Relaxed structures: MgZnSe2

One point defect at a time was put into MgZnSe2: Mg vacancy (site 2 of 4); Se vacancy (site 2 of 8); Se vacancy (site 5 of 8). The perfect cell has 32 atoms. Its lattice was held, and the atoms relaxed.

MgZnSe2 (Cm), relaxed in r2SCAN:
{"group": "Cm", "cell": {"a": 27.789, "b": 4.1, "c": 7.119, "beta": 104.84}, "sites": [["Mg", "2a", 0.0031, 0, 0.336], ["Mg", "2a", 0.2471, 0, 0.5795], ["Mg", "2a", 0.3744, 0, 0.0412], ["Mg", "2a", 0.3759, 0.5, 0.5416], ["Se", "2a", 0.0328, 0, 0.7095], ["Se", "2a", 0.0337, 0.5, 0.1894], ["Se", "2a", 0.1516, 0, 0.4868], ["Se", "2a", 0.1558, 0.5, 0.9894], ["Se", "2a", 0.2782, 0, 0.9523], ["Se", "2a", 0.28, 0.5, 0.4382], ["Se", "2a", 0.4079, 0.5, 0.24], ["Se", "2a", 0.4099, 0, 0.7442], ["Zn", "2a", 0.0019, 0.5, 0.8355], ["Zn", "2a", 0.1247, 0, 0.7963], ["Zn", "2a", 0.1249, 0.5, 0.2882], ["Zn", "2a", 0.248, 0.5, 0.0819]]}

MgZnSe2 (Cm), relaxed in PBEsol:
{"group": "Cm", "cell": {"a": 27.689, "b": 4.081, "c": 7.094, "beta": 104.84}, "sites": [["Mg", "2a", 0.1241, 0, 0.4586], ["Mg", "2a", 0.1258, 0.5, 0.9592], ["Mg", "2a", 0.2533, 0.5, 0.4209], ["Mg", "2a", 0.4964, 0.5, 0.6631], ["Se", "2a", 0.0896, 0.5, 0.2552], ["Se", "2a", 0.0917, 0, 0.7599], ["Se", "2a", 0.2202, 0, 0.5635], ["Se", "2a", 0.2222, 0.5, 0.0472], ["Se", "2a", 0.3442, 0, 0.0105], ["Se", "2a", 0.349, 0.5, 0.5132], ["Se", "2a", 0.4659, 0, 0.812], ["Se", "2a", 0.4669, 0.5, 0.2887], ["Zn", "2a", 0.2522, 0, 0.9187], ["Zn", "2a", 0.375, 0, 0.7119], ["Zn", "2a", 0.3752, 0.5, 0.2028], ["Zn", "2a", 0.498, 0, 0.1647]]}

MgZnSe2 (Cm), relaxed in r2SCAN+D4:
{"group": "Cm", "cell": {"a": 27.695, "b": 4.085, "c": 7.093, "beta": 104.84}, "sites": [["Mg", "2a", 0.0031, 0, 0.3361], ["Mg", "2a", 0.2471, 0, 0.5795], ["Mg", "2a", 0.3743, 0, 0.0411], ["Mg", "2a", 0.3759, 0.5, 0.5415], ["Se", "2a", 0.0328, 0, 0.7095], ["Se", "2a", 0.0337, 0.5, 0.1895], ["Se", "2a", 0.1516, 0, 0.4869], ["Se", "2a", 0.1558, 0.5, 0.9894], ["Se", "2a", 0.2782, 0, 0.9522], ["Se", "2a", 0.28, 0.5, 0.4382], ["Se", "2a", 0.408, 0.5, 0.24], ["Se", "2a", 0.4099, 0, 0.7442], ["Zn", "2a", 0.0018, 0.5, 0.8354], ["Zn", "2a", 0.1247, 0, 0.7963], ["Zn", "2a", 0.1249, 0.5, 0.2883], ["Zn", "2a", 0.248, 0.5, 0.0817]]}

A neutral Mg vacancy (site 2 of 4) in MgZnSe2 (Cm), 32-atom cell, spin-polarized, relaxed in r2SCAN:
31
Lattice="0 8.1999 0 1.8133 -4.0999 -6.8839 -13.8947 2.05 0.0201" pbc="T T T"
Mg -1.784 -2.072 -6.582
Zn -5.316 0.03 -6.267
Zn -5.323 4.085 -6.273
Se -11.491 -0.016 -5.554
Se -11.477 4.095 -5.601
Se -1.237 3.99 -5.31
Se -1.21 0.009 -5.222
Zn -9.134 -0.007 -4.869
Zn -9.132 4.105 -4.886
Mg -12.622 2.056 -4.575
Mg -12.67 6.122 -4.602
Se -5.13 0.01 -3.814
Se -5.12 4.108 -3.821
Se -8.758 2.055 -3.521
Se -8.727 6.145 -3.506
Mg -2.66 0.09 -3.151
Mg -2.632 4.048 -3.197
Mg -6.284 2.063 -2.844
Mg -6.236 6.154 -2.799
Se -12.425 2.07 -1.995
Se -12.44 6.134 -2.018
Se -1.929 6.165 -1.931
Se -2.033 2.077 -1.717
Zn -10.036 2.061 -1.379
Zn -10.057 6.146 -1.396
Zn -13.504 8.202 -1.157
Zn -13.531 4.103 -1.106
Se -6.111 2.058 -0.282
Se -6.053 6.158 -0.235
Se -9.539 8.194 -0.062
Se -9.537 4.114 -0.046

A neutral Mg vacancy (site 2 of 4) in MgZnSe2 (Cm), 32-atom cell, spin-polarized, relaxed in PBEsol (doubtful):
31
Lattice="0 8.1618 0 1.8068 -4.0809 -6.86 -13.8447 2.0404 0.0199" pbc="T T T"
Mg -1.733 -2.039 -6.54
Zn -5.297 0.028 -6.245
Zn -5.291 4.056 -6.248
Se -11.407 4.084 -5.576
Se -11.451 -0.003 -5.546
Se -1.225 0.17 -5.353
Se -1.237 3.912 -5.353
Zn -9.106 -0.004 -4.853
Zn -9.084 4.084 -4.856
Mg 1.207 0.021 -4.609
Mg 1.195 4.059 -4.613
Se -5.067 -0.008 -3.811
Se -5.071 4.09 -3.812
Se -8.72 2.039 -3.499
Se -8.709 6.122 -3.486
Mg -2.55 -0.006 -3.182
Mg -2.557 4.08 -3.178
Mg -6.222 2.04 -2.83
Mg -6.204 6.123 -2.777
Se -12.403 2.043 -1.994
Se -12.415 6.119 -2
Se -2.011 2.037 -1.746
Se -2.034 6.119 -1.696
Zn -10.017 2.042 -1.379
Zn -10.036 6.12 -1.385
Zn -13.495 4.08 -1.114
Zn -13.532 8.164 -1.144
Se -6.081 2.044 -0.266
Se -6.031 6.121 -0.22
Se -9.504 8.155 -0.056
Se -9.514 4.088 -0.049

A neutral Mg vacancy (site 2 of 4) in MgZnSe2 (Cm), 32-atom cell, spin-polarized, relaxed in r2SCAN+D4:
31
Lattice="0 8.1692 0 1.8068 -4.0846 -6.859 -13.8475 2.0423 0.0192" pbc="T T T"
Mg -1.769 -2.064 -6.555
Zn -5.296 0.028 -6.242
Zn -5.301 4.072 -6.248
Se -11.432 4.08 -5.578
Se -11.456 -0.016 -5.532
Se -1.242 3.947 -5.316
Se -1.213 0.039 -5.23
Zn -9.104 -0.008 -4.85
Zn -9.095 4.09 -4.866
Mg -12.592 2.051 -4.565
Mg 1.207 4.053 -4.612
Se -5.106 0.01 -3.799
Se -5.096 4.093 -3.806
Se -8.725 2.046 -3.507
Se -8.693 6.123 -3.49
Mg -2.609 4.042 -3.188
Mg -2.636 0.08 -3.144
Mg -6.258 2.055 -2.833
Mg -6.208 6.132 -2.788
Se -12.386 2.059 -1.991
Se -12.404 6.114 -2.016
Se -1.95 6.142 -1.882
Se -2.024 2.068 -1.715
Zn -10.003 2.052 -1.376
Zn -10.028 6.124 -1.394
Zn -13.474 8.171 -1.15
Zn -13.486 4.087 -1.104
Se -6.086 2.051 -0.28
Se -6.024 6.135 -0.231
Se -9.504 8.162 -0.062
Se -9.505 4.099 -0.047

A neutral Se vacancy (site 2 of 8) in MgZnSe2 (Cm), 32-atom cell, relaxed in r2SCAN:
31
Lattice="0 8.1999 0 1.8133 -4.0999 -6.8839 -13.8947 2.05 0.0201" pbc="T T T"
Zn -4.836 3.602 -6.714
Mg -1.725 -1.926 -6.575
Mg -2.071 2.292 -6.637
Zn -5.601 -0.564 -6.097
Se -11.512 0.024 -5.532
Se -11.43 4.136 -5.55
Se -1.263 0.215 -5.305
Se -1.214 4.21 -5.191
Zn -9.035 4.079 -4.923
Zn -9.15 -0.032 -4.836
Mg -12.658 2.116 -4.589
Mg -12.626 6.153 -4.546
Se -5.094 4.21 -3.929
Se -5.095 0.044 -3.832
Se -8.742 2.034 -3.52
Se -8.677 6.118 -3.469
Mg -2.581 0.052 -3.157
Mg -2.675 4.174 -3.11
Mg -6.245 2.182 -2.949
Mg -6.2 6.212 -2.667
Se -12.475 2.032 -2.002
Se -12.471 6.161 -1.966
Se -2.031 2.104 -1.75
Se -2.137 6.227 -1.686
Zn -10.061 1.927 -1.391
Zn -10.069 6.187 -1.389
Zn -13.533 4.092 -1.095
Zn -13.599 8.214 -1.086
Se -6.017 2.017 -0.389
Se -9.606 4.028 -0.061
Se -9.372 8.129 -0.06

A neutral Se vacancy (site 2 of 8) in MgZnSe2 (Cm), 32-atom cell, relaxed in PBEsol:
31
Lattice="0 8.1618 0 1.8068 -4.0809 -6.86 -13.8447 2.0404 0.0199" pbc="T T T"
Mg -2.148 2.296 -6.637
Zn -4.875 3.651 -6.637
Mg -1.709 -1.911 -6.547
Zn -5.574 -0.542 -6.085
Se -11.459 0.015 -5.519
Se -11.362 4.111 -5.539
Se -1.253 0.242 -5.303
Se -1.21 4.179 -5.182
Zn -8.988 4.056 -4.898
Zn -9.113 -0.044 -4.818
Mg -12.607 2.105 -4.575
Mg -12.577 6.111 -4.529
Se -5.08 4.203 -3.964
Se -5.066 0.04 -3.826
Se -8.721 2.015 -3.507
Se -8.643 6.083 -3.452
Mg -2.552 0.036 -3.15
Mg -2.665 4.151 -3.105
Mg -6.221 2.176 -2.957
Mg -6.172 6.196 -2.608
Se -12.428 2.012 -1.987
Se -12.423 6.127 -1.949
Se -2.008 2.089 -1.744
Se -2.131 6.187 -1.659
Zn -10.024 1.917 -1.384
Zn -10.03 6.149 -1.385
Zn -13.476 4.064 -1.092
Zn 0.288 6.126 -1.102
Se -5.998 2.006 -0.395
Se -9.577 4.006 -0.062
Se -9.329 8.087 -0.059

A neutral Se vacancy (site 2 of 8) in MgZnSe2 (Cm), 32-atom cell, relaxed in r2SCAN+D4:
31
Lattice="0 8.1692 0 1.8068 -4.0846 -6.859 -13.8475 2.0423 0.0192" pbc="T T T"
Zn -4.835 3.59 -6.687
Mg -1.718 -1.92 -6.551
Mg -2.089 2.282 -6.62
Zn -5.579 -0.557 -6.076
Se -11.473 0.022 -5.512
Se -11.385 4.12 -5.53
Se -1.259 0.218 -5.29
Se -1.211 4.188 -5.176
Zn -8.998 4.066 -4.904
Zn -9.117 -0.035 -4.818
Mg -12.617 2.109 -4.575
Mg -12.585 6.127 -4.531
Se -5.079 4.202 -3.925
Se -5.076 0.046 -3.816
Se -8.712 2.026 -3.508
Se -8.641 6.095 -3.454
Mg -2.57 0.051 -3.146
Mg -2.667 4.158 -3.102
Mg -6.222 2.179 -2.942
Mg -6.175 6.193 -2.633
Se -12.432 2.022 -1.997
Se -12.428 6.138 -1.96
Se -2.022 2.097 -1.744
Se -2.135 6.202 -1.676
Zn -10.025 1.92 -1.388
Zn -10.034 6.161 -1.387
Zn -13.485 4.074 -1.093
Zn 0.29 6.139 -1.102
Se -5.997 2.006 -0.39
Se -9.573 4.015 -0.063
Se -9.334 8.097 -0.061

A neutral Se vacancy (site 5 of 8) in MgZnSe2 (Cm), 32-atom cell, relaxed in r2SCAN:
31
Lattice="0 8.1999 0 1.8133 -4.0999 -6.8839 -13.8947 2.05 0.0201" pbc="T T T"
Se -7.737 -0.039 -6.853
Mg -1.81 2.031 -6.656
Mg -1.742 -2.042 -6.583
Zn -5.312 0.029 -6.359
Zn -5.307 4.096 -6.407
Se -11.328 -0.107 -5.459
Se -11.39 4.156 -5.508
Se -1.116 0.02 -5.241
Se -1.217 4.068 -5.239
Zn -9.018 -1.115 -4.943
Zn -8.971 4.548 -4.732
Mg -12.472 2.033 -4.568
Mg -12.648 6.128 -4.524
Se -5.139 0.031 -3.899
Se -5.086 4.143 -3.949
Se -8.732 2.365 -3.604
Mg -2.622 0.004 -3.183
Mg -6.476 6.148 -3.162
Mg -2.624 4.112 -3.137
Mg -6.31 2.128 -2.937
Se -12.445 2.057 -1.993
Se -12.503 6.138 -1.899
Se -2.029 6.17 -1.764
Se -2.035 2.043 -1.749
Zn -10.007 2.185 -1.564
Zn -13.552 4.037 -1.012
Zn -13.546 8.253 -1.046
Zn -10.423 6.182 -0.695
Se -6.148 6.148 -0.538
Se -6.049 2.077 -0.366
Se -9.519 8.325 -0.117

A neutral Se vacancy (site 5 of 8) in MgZnSe2 (Cm), 32-atom cell, relaxed in PBEsol:
31
Lattice="0 8.1618 0 1.8068 -4.0809 -6.86 -13.8447 2.0404 0.0199" pbc="T T T"
Se -7.699 -0.039 -6.828
Mg -1.741 -2.029 -6.553
Mg -1.825 2.017 -6.641
Zn -5.279 4.069 -6.386
Zn -5.283 0.035 -6.337
Se -11.318 4.156 -5.484
Se -11.26 -0.112 -5.438
Se -1.09 0.027 -5.216
Se -1.221 4.042 -5.214
Zn -8.975 -1.106 -4.931
Zn -8.92 4.514 -4.726
Mg -12.395 2.031 -4.545
Mg -12.608 6.106 -4.497
Se -5.128 0.013 -3.893
Se -5.079 4.125 -3.944
Se -8.73 2.326 -3.618
Mg -2.615 0.002 -3.173
Mg -6.539 6.109 -3.201
Mg -2.625 4.095 -3.113
Mg -6.302 2.109 -2.938
Se -12.393 2.051 -1.972
Se -12.461 6.113 -1.872
Se -2.014 2.031 -1.73
Se -2.004 6.146 -1.743
Zn -9.966 2.183 -1.554
Zn -13.499 4.019 -1
Zn -13.489 8.22 -1.033
Zn -10.379 6.16 -0.688
Se -6.145 6.118 -0.564
Se -6.039 2.067 -0.367
Se -9.48 8.301 -0.106

A neutral Se vacancy (site 5 of 8) in MgZnSe2 (Cm), 32-atom cell, relaxed in r2SCAN+D4:
31
Lattice="0 8.1692 0 1.8068 -4.0846 -6.859 -13.8475 2.0423 0.0192" pbc="T T T"
Se -7.708 -0.043 -6.83
Mg -1.736 -2.034 -6.558
Mg -1.812 2.023 -6.637
Zn -5.284 4.079 -6.384
Zn -5.29 0.03 -6.336
Se -11.344 4.147 -5.484
Se -11.284 -0.104 -5.434
Se -1.109 0.023 -5.221
Se -1.216 4.051 -5.219
Zn -8.983 -1.097 -4.908
Zn -8.935 4.529 -4.711
Mg -12.427 2.03 -4.552
Mg -12.61 6.108 -4.506
Se -5.122 0.022 -3.883
Se -5.074 4.132 -3.933
Se -8.703 2.337 -3.603
Mg -2.615 0.003 -3.172
Mg -6.492 6.124 -3.165
Mg -2.621 4.098 -3.124
Mg -6.286 2.115 -2.931
Se -12.401 2.051 -1.986
Se -12.458 6.116 -1.894
Se -2.019 6.148 -1.755
Se -2.026 2.036 -1.742
Zn -9.97 2.172 -1.562
Zn -13.504 4.023 -1.007
Zn -13.497 8.223 -1.042
Zn -10.383 6.158 -0.694
Se -6.131 6.124 -0.548
Se -6.026 2.069 -0.368
Se -9.485 8.297 -0.114
